Relaxed structures: TaCo2B2

Biaxial strain was applied to TaCo2B2 in the (110) plane. Positive strain is tensile. Indices refer to the conventional cell of the ordered crystal (I4/mmm). The atoms and the rest of the lattice relaxed, so that the only stress is the imposed one.

TaCo2B2 (I4/mmm), relaxed in PBEsol (our DFT code):
{"group": "I4/mmm", "cell": {"a": 3.342, "c": 8.417}, "sites": [["B", "4e", 0, 0, 0.3917], ["Co", "4d", 0, 0.5, 0.25], ["Ta", "2a", 0, 0, 0]]}

TaCo2B2 (I4/mmm), relaxed in AM05 (VASP):
{"group": "I4/mmm", "cell": {"a": 3.334, "c": 8.416}, "sites": [["B", "4e", 0, 0, 0.3918], ["Co", "4d", 0, 0.5, 0.25], ["Ta", "2a", 0, 0, 0]]}

TaCo2B2 (I4/mmm), relaxed in HSE06 (our DFT code):
{"group": "I4/mmm", "cell": {"a": 3.358, "c": 8.327}, "sites": [["B", "4e", 0, 0, 0.3882], ["Co", "4d", 0, 0.5, 0.25], ["Ta", "2a", 0, 0, 0]]}

TaCo2B2 (I4/mmm), relaxed in HSE03 (our DFT code):
{"group": "I4/mmm", "cell": {"a": 3.358, "c": 8.339}, "sites": [["B", "4e", 0, 0, 0.3887], ["Co", "4d", 0, 0.5, 0.25], ["Ta", "2a", 0, 0, 0]]}

TaCo2B2 (I4/mmm), -0.75% biaxial strain in the (110) plane, relaxed in r2SCAN (our DFT code):
{"group": "Fmmm", "cell": {"a": 4.707, "b": 4.761, "c": 8.359}, "sites": [["B", "8i", 0, 0, 0.3911], ["Co", "8f", 0.25, 0.25, 0.25], ["Ta", "4a", 0, 0, 0]]}

TaCo2B2 (I4/mmm), -0.75% biaxial strain in the (110) plane, relaxed in PBEsol (our DFT code):
{"group": "Fmmm", "cell": {"a": 4.691, "b": 4.745, "c": 8.353}, "sites": [["B", "8i", 0, 0, 0.3917], ["Co", "8f", 0.25, 0.25, 0.25], ["Ta", "4a", 0, 0, 0]]}

TaCo2B2 (I4/mmm), -0.75% biaxial strain in the (110) plane, relaxed in AM05 (VASP):
{"group": "Fmmm", "cell": {"a": 4.68, "b": 4.733, "c": 8.351}, "sites": [["B", "8i", 0, 0, 0.3918], ["Co", "8f", 0.25, 0.25, 0.25], ["Ta", "4a", 0, 0, 0]]}

TaCo2B2 (I4/mmm), -0.75% biaxial strain in the (110) plane, relaxed in HSE06 (our DFT code):
{"group": "Fmmm", "cell": {"a": 4.713, "b": 4.766, "c": 8.267}, "sites": [["B", "8i", 0, 0, 0.3884], ["Co", "8f", 0.25, 0.25, 0.25], ["Ta", "4a", 0, 0, 0]]}

TaCo2B2 (I4/mmm), -0.75% biaxial strain in the (110) plane, relaxed in HSE03 (our DFT code):
{"group": "Fmmm", "cell": {"a": 4.713, "b": 4.766, "c": 8.278}, "sites": [["B", "8i", 0, 0, 0.3888], ["Co", "8f", 0.25, 0.25, 0.25], ["Ta", "4a", 0, 0, 0]]}

TaCo2B2 (I4/mmm), -1.5% biaxial strain in the (110) plane, relaxed in r2SCAN (our DFT code):
{"group": "Fmmm", "cell": {"a": 4.672, "b": 4.78, "c": 8.295}, "sites": [["B", "8i", 0, 0, 0.3911], ["Co", "8f", 0.25, 0.25, 0.25], ["Ta", "4a", 0, 0, 0]]}

TaCo2B2 (I4/mmm), -1.5% biaxial strain in the (110) plane, relaxed in PBEsol (our DFT code):
{"group": "Fmmm", "cell": {"a": 4.656, "b": 4.765, "c": 8.29}, "sites": [["B", "8i", 0, 0, 0.3916], ["Co", "8f", 0.25, 0.25, 0.25], ["Ta", "4a", 0, 0, 0]]}

TaCo2B2 (I4/mmm), -1.5% biaxial strain in the (110) plane, relaxed in AM05 (VASP):
{"group": "Fmmm", "cell": {"a": 4.644, "b": 4.753, "c": 8.288}, "sites": [["B", "8i", 0, 0, 0.3917], ["Co", "8f", 0.25, 0.25, 0.25], ["Ta", "4a", 0, 0, 0]]}

TaCo2B2 (I4/mmm), -1.5% biaxial strain in the (110) plane, relaxed in HSE06 (our DFT code):
{"group": "Fmmm", "cell": {"a": 4.677, "b": 4.785, "c": 8.204}, "sites": [["B", "8i", 0, 0, 0.3886], ["Co", "8f", 0.25, 0.25, 0.25], ["Ta", "4a", 0, 0, 0]]}

TaCo2B2 (I4/mmm), -1.5% biaxial strain in the (110) plane, relaxed in HSE03 (our DFT code):
{"group": "Fmmm", "cell": {"a": 4.677, "b": 4.785, "c": 8.216}, "sites": [["B", "8i", 0, 0, 0.389], ["Co", "8f", 0.25, 0.25, 0.25], ["Ta", "4a", 0, 0, 0]]}

TaCo2B2 (I4/mmm), -2.25% biaxial strain in the (110) plane, relaxed in r2SCAN (our DFT code):
{"group": "Fmmm", "cell": {"a": 4.636, "b": 4.801, "c": 8.232}, "sites": [["B", "8i", 0, 0, 0.3911], ["Co", "8f", 0.25, 0.25, 0.25], ["Ta", "4a", 0, 0, 0]]}

TaCo2B2 (I4/mmm), -2.25% biaxial strain in the (110) plane, relaxed in PBEsol (our DFT code):
{"group": "Fmmm", "cell": {"a": 4.62, "b": 4.787, "c": 8.227}, "sites": [["B", "8i", 0, 0, 0.3916], ["Co", "8f", 0.25, 0.25, 0.25], ["Ta", "4a", 0, 0, 0]]}

TaCo2B2 (I4/mmm), -2.25% biaxial strain in the (110) plane, relaxed in AM05 (VASP):
{"group": "Fmmm", "cell": {"a": 4.609, "b": 4.774, "c": 8.225}, "sites": [["B", "8i", 0, 0, 0.3916], ["Co", "8f", 0.25, 0.25, 0.25], ["Ta", "4a", 0, 0, 0]]}

TaCo2B2 (I4/mmm), -2.25% biaxial strain in the (110) plane, relaxed in HSE06 (our DFT code):
{"group": "Fmmm", "cell": {"a": 4.642, "b": 4.805, "c": 8.142}, "sites": [["B", "8i", 0, 0, 0.3887], ["Co", "8f", 0.25, 0.25, 0.25], ["Ta", "4a", 0, 0, 0]]}

TaCo2B2 (I4/mmm), -2.25% biaxial strain in the (110) plane, relaxed in HSE03 (our DFT code):
{"group": "Fmmm", "cell": {"a": 4.642, "b": 4.805, "c": 8.153}, "sites": [["B", "8i", 0, 0, 0.3891], ["Co", "8f", 0.25, 0.25, 0.25], ["Ta", "4a", 0, 0, 0]]}

TaCo2B2 (I4/mmm), -2.25% biaxial strain in the (110) plane, other dimensions held, relaxed in r2SCAN (our DFT code):
{"group": "Fmmm", "cell": {"a": 4.636, "b": 4.743, "c": 8.232}, "sites": [["B", "8i", 0, 0, 0.3915], ["Co", "8f", 0.25, 0.25, 0.25], ["Ta", "4a", 0, 0, 0]]}

TaCo2B2 (I4/mmm), -2.25% biaxial strain in the (110) plane, other dimensions held, relaxed in PBEsol (our DFT code):
{"group": "Fmmm", "cell": {"a": 4.62, "b": 4.726, "c": 8.227}, "sites": [["B", "8i", 0, 0, 0.392], ["Co", "8f", 0.25, 0.25, 0.25], ["Ta", "4a", 0, 0, 0]]}

TaCo2B2 (I4/mmm), -2.25% biaxial strain in the (110) plane, other dimensions held, relaxed in AM05 (VASP):
{"group": "Fmmm", "cell": {"a": 4.609, "b": 4.715, "c": 8.225}, "sites": [["B", "8i", 0, 0, 0.392], ["Co", "8f", 0.25, 0.25, 0.25], ["Ta", "4a", 0, 0, 0]]}

TaCo2B2 (I4/mmm), -2.25% biaxial strain in the (110) plane, other dimensions held, relaxed in HSE06 (our DFT code):
{"group": "Fmmm", "cell": {"a": 4.642, "b": 4.749, "c": 8.142}, "sites": [["B", "8i", 0, 0, 0.389], ["Co", "8f", 0.25, 0.25, 0.25], ["Ta", "4a", 0, 0, 0]]}

TaCo2B2 (I4/mmm), -2.25% biaxial strain in the (110) plane, other dimensions held, relaxed in HSE03 (our DFT code):
{"group": "Fmmm", "cell": {"a": 4.642, "b": 4.748, "c": 8.153}, "sites": [["B", "8i", 0, 0, 0.3894], ["Co", "8f", 0.25, 0.25, 0.25], ["Ta", "4a", 0, 0, 0]]}
